Magnetic moments of Ba2MnPAs (Cmc21)

The starting structure is that of Eu2ZnP2 (Cmc21), with Zn replaced by Mn, Eu replaced by Ba, and the P on one of its sites replaced by As.

Method
VASP relaxed the atoms and the lattice in PBE, with PBE PAW potentials (P, Mn_pv, As, Ba_sv_GW), a 520 eV cutoff, Gaussian smearing of 0.1 eV and 3×3×3 k-points along the computed cell's own vectors. The spins are collinear and spin–orbit coupling is left out, so no moment has an orbital part. An atom's moment is the part within a sphere round it, so the atoms' moments needn't add up to the cell's. In a test, such moments on V to Ni lay typically 0.2 to 0.4 μB from measured ordered moments. In a test, a search of spin orders like the one below ended with antiparallel spins for three in four known antiferromagnets, and with parallel ones for seven in eight ferromagnets.

Computing times, on virtual CPUs of a shared server
Method | k-points | Work | Runs | Total CPU time
PBE (VASP) | 3×3×3 | 1 cell of 20 atoms, relaxed | 13 | 12 h
A total includes any relaxation, mostly from another method's geometry, and further runs for band edges, spin states, other properties or references, whose cells and meshes can differ.

A machine-learned potential finds that the relaxed structure, once disturbed, distorts and gains about 5 meV per atom or more. The PBE formation energy is against the pure elements, each relaxed by the same method, and has no fitted corrections. In a test on known compounds, such values lay typically 0.05 eV per atom from measured enthalpies, and over 0.18 in one case of ten. It doesn't show whether the crystal is stable against other compounds.

Results
Property | Method and value
Net spin moment of the 20-atom cell | PBE gives 0.00 μB
Formation energy | PBE gives −0.801 eV/atom
Volume | PBE gives 30.26 Å³ per atom

In PBE the state given has antiparallel spins that cancel, and a gap at the computed k-points. Its spins started with sizes of 4 μB on Mn. The cell was doubled to hold this order. The crystal was first relaxed from a start with parallel spins, and two other patterns of signs were then tried at that geometry. The lower lay 101 meV per atom of Mn below the first state, so it was relaxed in its turn and is the one given. The first had parallel spins, with a net moment of 19.96 μB for this cell. An order that wasn't tried may lie lower. The relaxation kept the symmetry of the atoms and their starting spins. Any distortions of under 0.02 Å were then averaged out.

Structure
The crystal is orthorhombic (Cmc21). Its 20-atom cell in POSCAR format:
Ba2MnPAs
1.0
0 0 8.0474
2.2442 -8.3762 0
8.9768 0 0
P Mn As Ba
4 4 4 8
Direct
0.9798 0.8968 0.0258
0.4798 0.1032 0.4742
0.9798 0.8968 0.5258
0.4798 0.1032 0.9742
0.6569 0.8278 0.0431
0.1569 0.1722 0.4569
0.6569 0.8278 0.5431
0.1569 0.1722 0.9569
0.0925 0.3216 0.1696
0.5925 0.6784 0.3304
0.0925 0.3216 0.6696
0.5925 0.6784 0.8304
0.4705 0.4083 0.1479
0.9705 0.5917 0.3521
0.7869 0.0859 0.2285
0.2869 0.9141 0.2715
0.4705 0.4083 0.6479
0.9705 0.5917 0.8521
0.7869 0.0859 0.7285
0.2869 0.9141 0.7715

Spin moments in μB, in the same order of atoms:
PBE: 0.01 0.01 −0.01 −0.01 3.96 3.96 −3.96 −3.96 0.00 0.00 0.00 0.00 0.00 0.00 0.00 0.00 0.00 0.00 0.00 0.00